Relaxed structures: MoAlSb

The outermost plane of Al on both faces of a (100) film of MoAlSb was replaced by Ga, In or Tl. The film has 15 atoms in its cell. They relaxed, at the in-plane lattice that an earlier step gave it.

A (100) film of MoAlSb, about 9 Å thick, relaxed in PBEsol (VASP):
15
Lattice="8.5791 0 0 0 3.4345 0 0 0 19.869" pbc="T T F"
Sb 7.106 1.717 6.437
Al 1.457 1.717 6.511
Mo 4.305 1.717 6.776
Sb 2.842 0 8.225
Al 5.68 0 8.211
Mo 8.557 0 8.212
Al 1.33 1.717 9.935
Mo 4.252 1.717 9.935
Sb 7.166 1.717 9.935
Sb 2.842 0 11.644
Al 5.68 0 11.658
Mo 8.557 0 11.657
Mo 4.305 1.717 13.093
Al 1.457 1.717 13.358
Sb 7.106 1.717 13.432

A (100) film of MoAlSb, about 9 Å thick, with Ga for the outermost Al, relaxed in PBEsol (VASP):
15
Lattice="8.5791 0 0 0 3.4345 0 0 0 19.9956" pbc="T T F"
Ga 1.551 1.717 6.428
Sb 7.096 1.717 6.532
Mo 4.312 1.717 6.856
Sb 2.809 0 8.292
Al 5.66 0 8.295
Mo 8.543 0 8.281
Al 1.316 1.717 9.998
Mo 4.223 1.717 9.998
Sb 7.159 1.717 9.998
Sb 2.809 0 11.704
Al 5.66 0 11.701
Mo 8.543 0 11.714
Mo 4.312 1.717 13.139
Sb 7.096 1.717 13.464
Ga 1.551 1.717 13.567

A (100) film of MoAlSb, about 9 Å thick, with In for the outermost Al, relaxed in PBEsol (VASP):
15
Lattice="8.5791 0 0 0 3.4345 0 0 0 19.9956" pbc="T T F"
In 1.574 1.717 5.999
Sb 7.111 1.717 6.578
Mo 4.364 1.717 6.881
Sb 2.771 0 8.252
Al 5.646 0 8.342
Mo 8.519 0 8.32
Al 1.323 1.717 9.998
Mo 4.194 1.717 9.998
Sb 7.151 1.717 9.998
Sb 2.771 0 11.744
Al 5.646 0 11.654
Mo 8.519 0 11.676
Mo 4.364 1.717 13.114
Sb 7.111 1.717 13.418
In 1.574 1.717 13.997

A (100) film of MoAlSb, about 9 Å thick, with Tl for the outermost Al, relaxed in PBEsol (VASP):
15
Lattice="8.5791 0 0 0 3.4345 0 0 0 19.9956" pbc="T T F"
Tl 1.611 1.717 5.76
Sb 7.132 1.717 6.598
Mo 4.387 1.717 6.896
Sb 2.739 0 8.218
Mo 8.501 0 8.338
Al 5.632 0 8.363
Al 1.326 1.717 9.998
Mo 4.166 1.717 9.998
Sb 7.142 1.717 9.998
Al 5.632 0 11.633
Mo 8.501 0 11.657
Sb 2.739 0 11.777
Mo 4.387 1.717 13.099
Sb 7.132 1.717 13.398
Tl 1.611 1.717 14.236
